Crystal record: In2Ga2P3F3 (R3)

The starting structure is that of In2O3 (R-3c), with half of the In replaced by Ga and O replaced by equal parts of P and F in one ordered arrangement.

The geometry is from LDA (420 eV cutoff) under symmetry constraints. Values from the machine-learned potential PET-MAD-S 1.6 follow a separate relaxation.

Computing times, on virtual CPUs of a shared Intel Xeon (Granite Rapids) server
Method | k-points | One run
LDA | 6×6×6 | 2 min on 1 CPU
r2SCAN | 6×6×6 | 71 s on 1 CPU
HSE06 | 4×4×4 | 3.1 min on 2 CPUs
PET-MAD-S 1.6 | n/a | under 1 s on 1 CPU
One run is the wall time to compute the 10-atom cell from scratch, at fixed geometry with those k-points, plus any analysis of its bands, orbitals and charges, which differs between methods.

A machine-learned potential finds that this structure, once disturbed, distorts and gains at least 213 meV per atom. The formation energy's elemental references include orthorhombic P.

The crystal is trigonal (R3). Its primitive cell in POSCAR format:
In2Ga2P3F3
1.0
3.2059 1.8509 5.5445
-3.2059 1.8509 5.5445
0 -3.7019 5.5445
F P Ga In
3 3 2 2
Direct
0.0971 0.6551 0.5232
0.6551 0.5232 0.0971
0.5232 0.0971 0.6551
0.9391 0.2339 0.5843
0.5843 0.9391 0.2339
0.2339 0.5843 0.9391
0.5779 0.5779 0.5779
0.1948 0.1948 0.1948
0.8317 0.8317 0.8317
0.363 0.363 0.363

In has 3 F at 2.14 to 2.28 and 3 P at 2.54 to 2.77 Å; Ga has 3 P at 2.26 to 2.28 Å.

At 0 K, PET-MAD-S 1.6 finds it unstable against strain.

Method | Formation energy (eV/atom) | Volume per atom (Å³)
LDA | −0.887 | 19.74
PET-MAD-S 1.6 | −0.999 | 20.53

It has no band gap in LDA.